Relaxed structures: UPt3

Films of UPt3 with (0001) faces were cut to different thicknesses. Each has the bulk's composition, and bare surfaces. The in-plane lattice was held at the bulk's, and all atoms relaxed.

The (0001) surface of UPt3 (P63/mmc), 5.0 Å film, spin-polarized, relaxed in PBEsol:
8
Lattice="5.6698 0 0 -2.8349 4.9102 0 0 0 15.481" pbc="T T F"
U 2.835 1.637 6.548
Pt 0 1.659 6.556
Pt -1.398 4.081 6.556
Pt 1.398 4.081 6.556
Pt 1.437 0.83 8.925
Pt 4.233 0.83 8.925
U 0 3.273 8.933
Pt 2.835 3.251 8.925

The (0001) surface of UPt3 (P63/mmc), 5.0 Å film, spin-polarized, relaxed in LDA:
8
Lattice="5.6221 0 0 -2.811 4.8689 0 0 0 15.481" pbc="T T F"
U 2.811 1.623 6.537
Pt 0 1.644 6.565
Pt -1.387 4.047 6.565
Pt 1.387 4.047 6.565
Pt 1.424 0.822 8.916
Pt 4.198 0.822 8.916
U 0 3.246 8.944
Pt 2.811 3.225 8.916

The (0001) surface of UPt3 (P63/mmc), 7.4 Å film, spin-polarized, relaxed in PBEsol:
12
Lattice="5.6698 0 0 -2.8349 4.9102 0 0 0 17.9621" pbc="T T F"
U 2.835 1.637 6.546
Pt 0 1.654 6.587
Pt -1.402 4.083 6.587
Pt 1.402 4.083 6.587
Pt 1.413 0.816 8.981
Pt 4.257 0.816 8.981
U 0 3.273 8.981
Pt 2.835 3.278 8.981
U 2.835 1.637 11.416
Pt 0 1.654 11.375
Pt -1.402 4.083 11.375
Pt 1.402 4.083 11.375

The (0001) surface of UPt3 (P63/mmc), 7.4 Å film, spin-polarized, relaxed in LDA:
12
Lattice="5.6221 0 0 -2.811 4.8689 0 0 0 17.9621" pbc="T T F"
U 2.811 1.623 6.55
Pt 0 1.637 6.595
Pt -1.393 4.05 6.595
Pt 1.393 4.05 6.595
Pt 1.402 0.809 8.981
Pt 4.22 0.809 8.981
U 0 3.246 8.981
Pt 2.811 3.25 8.981
Pt 0 1.637 11.368
U 2.811 1.623 11.412
Pt -1.393 4.05 11.368
Pt 1.393 4.05 11.368
